Computed properties of BaOsF6 (R-3)

The starting structure is a calculated one from the Open Quantum Materials Database.

How was it computed?
r2SCAN: meta-GGA DFT (our DFT code), gave the structure
HSE06: hybrid DFT (our DFT code), at the r2SCAN geometry
PBEsol: plane-wave DFT (our DFT code), relaxed for itself

Computing times, on virtual CPUs of a shared AMD EPYC server
Method | k-points | One run
r2SCAN (our DFT code) | 5×5×5 | 37 s on 1 CPU
r2SCAN (VASP) | 5×5×5 | not given
PBEsol (our DFT code) | 5×5×5 | 26 s on 1 CPU
r2SCAN+D3(BJ)-ATM (our DFT code) | 5×5×5 | 65 s on 1 CPU
HISS (our DFT code) | 3×3×3 | 53 s on 1 CPU
HSE06 (our DFT code) | 3×3×3 | 42 s on 1 CPU
One run is the wall time to compute the 8-atom cell from scratch, at fixed geometry with those k-points, plus any analysis of its bands, orbitals and charges, which differs between methods. Semilocal runs correct the energies, forces and stresses of HISS (our DFT code) and HSE06 (our DFT code) for a coarse k-mesh, and a single run's time leaves them out.

Spin-orbit coupling is left out of the properties listed below, though the crystal holds Os. The HSE06 k-mesh is coarse, which can put its gap about 0.05 eV off. Bulk BaOsF6 was computed with parallel spins. At its relaxed geometry under PBEsol, the lower of two antiparallel starts ends within 15 meV per magnetic atom, so the true order is left open.

Where are the atoms?
Trigonal, R-3 (No. 148, hexagonal axes), with a = 7.443 Å, c = 7.174 Å
F 18f (0.1672, 0.4304, 0.005)
Ba 3a (0, 0, 0)
Os 3b (0, 0, 1/2)

What does the calculation predict?
Property | r2SCAN | HSE06 | PBEsol
Band gap (eV) | 0.65 | 2.22 | 0.02
Formation energy (eV/atom) | −2.828 | n/a | −2.525
Spin moment per atom (μB) | 0.25 | 0.25 | 0.25
Volume per atom (Å³) | 14.34 | n/a | 14.35
Highest TO phonon at Γ (cm⁻¹) | n/a | n/a | 617

In r2SCAN the valence edge is mainly Os d and F p; the conduction edge is mainly Os d. The hybrid HISS in our DFT code disagrees on the band gap, giving 3.39 eV.

What has been measured?
The measured lattice constant a is 7.3286 Å at 100 K (Ivlev et al., 2018), while r2SCAN gives 7.443 Å. The measured lattice constant c is 7.2658 Å at 100 K (Ivlev et al., 2018), while r2SCAN gives 7.174 Å. The measured volume per atom is 14.08 Å³ at 100 K (Ivlev et al., 2018), while r2SCAN gives 14.34 Å³.

What is known of its stability?
At 0 K, PBEsol finds almost no stiffness against one strain.